Relaxed structures: CsCu2Cl2I

In CsCu2Cl2I, every Cu atom was replaced by Li, Ag or Au. Each began in the structure of CsCu2Cl2I, and the atoms and the lattice relaxed within its symmetry.

CsCu2Cl2I (P21/m), relaxed in r2SCAN+SOC (our DFT code):
{"group": "P2_1/m", "cell": {"a": 7.644, "b": 5.544, "c": 8.801, "beta": 110.99}, "sites": [["Cl", "2e", 0.1239, 0.75, 0.746], ["Cl", "2e", 0.3658, 0.25, 0.6285], ["Cs", "2e", 0.1703, 0.75, 0.3657], ["Cu", "4f", 0.387, 0.0056, 0.8536], ["I", "2e", 0.3008, 0.25, 0.079]]}

CsCu2Cl2I (P21/m), relaxed in vdW-DF-cx (SIESTA):
{"group": "P2_1/m", "cell": {"a": 7.473, "b": 5.516, "c": 8.504, "beta": 110.35}, "sites": [["Cl", "2e", 0.1167, 0.75, 0.747], ["Cl", "2e", 0.3651, 0.25, 0.6139], ["Cs", "2e", 0.1657, 0.75, 0.3635], ["Cu", "4f", 0.3888, 0.0037, 0.8477], ["I", "2e", 0.2846, 0.25, 0.0824]]}

CsLi2Cl2I (P21/m), relaxed in PBEsol (our DFT code):
{"group": "P2_1/m", "cell": {"a": 7.521, "b": 5.974, "c": 8.51, "beta": 106.43}, "sites": [["Cl", "2e", 0.1183, 0.75, 0.7309], ["Cl", "2e", 0.3654, 0.25, 0.6092], ["Cs", "2e", 0.1621, 0.75, 0.3401], ["I", "2e", 0.3215, 0.25, 0.0736], ["Li", "4f", 0.3548, 0.5012, 0.8057]]}

CsLi2Cl2I (P21/m), relaxed in r2SCAN+SOC (our DFT code):
{"group": "P2_1/m", "cell": {"a": 7.653, "b": 6.045, "c": 8.582, "beta": 106.57}, "sites": [["Cl", "2e", 0.1219, 0.75, 0.7322], ["Cl", "2e", 0.3628, 0.25, 0.6094], ["Cs", "2e", 0.1615, 0.75, 0.3365], ["I", "2e", 0.3241, 0.25, 0.0742], ["Li", "4f", 0.3539, 0.5012, 0.8044]]}

CsLi2Cl2I (P21/m), relaxed in HSE06 (our DFT code):
{"group": "P2_1/m", "cell": {"a": 7.746, "b": 6.075, "c": 8.85, "beta": 107.24}, "sites": [["Cl", "2e", 0.1272, 0.75, 0.7273], ["Cl", "2e", 0.3717, 0.25, 0.6216], ["Cs", "2e", 0.1643, 0.75, 0.342], ["I", "2e", 0.326, 0.25, 0.0674], ["Li", "4f", 0.356, 0.5016, 0.8069]]}

CsLi2Cl2I (P21/m), relaxed in vdW-DF-cx (SIESTA):
{"group": "P2_1/m", "cell": {"a": 7.517, "b": 6.114, "c": 8.244, "beta": 104.89}, "sites": [["Cl", "2e", 0.1179, 0.75, 0.7363], ["Cl", "2e", 0.365, 0.25, 0.5902], ["Cs", "2e", 0.1521, 0.75, 0.3276], ["I", "2e", 0.3158, 0.25, 0.0767], ["Li", "4f", 0.3589, 0.5014, 0.7985]]}

CsAg2Cl2I (P21/m), relaxed in r2SCAN (our DFT code):
{"group": "P2_1/m", "cell": {"a": 7.797, "b": 5.863, "c": 9.25, "beta": 109.25}, "sites": [["Ag", "4f", 0.3874, 0.0004, 0.8417], ["Cl", "2e", 0.0971, 0.75, 0.7222], ["Cl", "2e", 0.3718, 0.25, 0.6042], ["Cs", "2e", 0.1711, 0.75, 0.3715], ["I", "2e", 0.2739, 0.25, 0.0714]]}

CsAg2Cl2I (P21/m), relaxed in r2SCAN+SOC (our DFT code):
{"group": "P2_1/m", "cell": {"a": 7.796, "b": 5.856, "c": 9.258, "beta": 109.3}, "sites": [["Ag", "4f", 0.3876, 0.0005, 0.8421], ["Cl", "2e", 0.0971, 0.75, 0.7222], ["Cl", "2e", 0.372, 0.25, 0.6046], ["Cs", "2e", 0.1713, 0.75, 0.372], ["I", "2e", 0.2731, 0.25, 0.0713]]}

CsAg2Cl2I (P21/m), relaxed in HSE06 (our DFT code):
{"group": "P2_1/m", "cell": {"a": 7.736, "b": 6.056, "c": 9.752, "beta": 109.55}, "sites": [["Ag", "4f", 0.3807, 0.5001, 0.8407], ["Cl", "2e", 0.0936, 0.75, 0.7171], ["Cl", "2e", 0.3788, 0.25, 0.6213], ["Cs", "2e", 0.1732, 0.75, 0.3869], ["I", "2e", 0.2821, 0.25, 0.0592]]}

CsAg2Cl2I (P21/m), relaxed in vdW-DF-cx (SIESTA):
{"group": "P2_1/m", "cell": {"a": 7.589, "b": 5.834, "c": 8.773, "beta": 107.98}, "sites": [["Ag", "4f", 0.396, 0.0012, 0.8331], ["Cl", "2e", 0.0966, 0.75, 0.7268], ["Cl", "2e", 0.3697, 0.25, 0.5811], ["Cs", "2e", 0.162, 0.75, 0.3614], ["I", "2e", 0.2578, 0.25, 0.0708]]}

CsAu2Cl2I (P21/m), unstable to distortion according to a learned potential, relaxed in PBEsol (our DFT code):
{"group": "P2_1/m", "cell": {"a": 7.466, "b": 5.562, "c": 9.22, "beta": 108.24}, "sites": [["Au", "4f", 0.4464, 0.0028, 0.8464], ["Cl", "2e", 0.1165, 0.75, 0.7309], ["Cl", "2e", 0.3622, 0.25, 0.6015], ["Cs", "2e", 0.1577, 0.75, 0.3698], ["I", "2e", 0.2232, 0.25, 0.0616]]}

CsAu2Cl2I (P21/m), unstable to distortion according to a learned potential, relaxed in r2SCAN+SOC (our DFT code):
{"group": "P2_1/m", "cell": {"a": 7.74, "b": 5.579, "c": 9.382, "beta": 109.61}, "sites": [["Au", "4f", 0.4547, 0.0033, 0.8482], ["Cl", "2e", 0.1268, 0.75, 0.7313], ["Cl", "2e", 0.3692, 0.25, 0.602], ["Cs", "2e", 0.1552, 0.75, 0.3691], ["I", "2e", 0.222, 0.25, 0.0637]]}

CsAu2Cl2I (P21/m), unstable to distortion according to a learned potential, relaxed in HSE06 (our DFT code):
{"group": "P2_1/m", "cell": {"a": 7.619, "b": 5.793, "c": 9.685, "beta": 109.25}, "sites": [["Au", "4f", 0.4453, 0.0017, 0.8485], ["Cl", "2e", 0.1161, 0.75, 0.7252], ["Cl", "2e", 0.368, 0.25, 0.617], ["Cs", "2e", 0.154, 0.75, 0.3781], ["I", "2e", 0.2364, 0.25, 0.0461]]}

CsAu2Cl2I (P21/m), unstable to distortion according to a learned potential, relaxed in vdW-DF-cx (SIESTA):
{"group": "P2_1/m", "cell": {"a": 7.487, "b": 5.662, "c": 8.829, "beta": 106.97}, "sites": [["Au", "4f", 0.435, 0.0031, 0.8378], ["Cl", "2e", 0.1112, 0.75, 0.7325], ["Cl", "2e", 0.3629, 0.25, 0.5759], ["Cs", "2e", 0.1567, 0.75, 0.3634], ["I", "2e", 0.2214, 0.25, 0.0635]]}
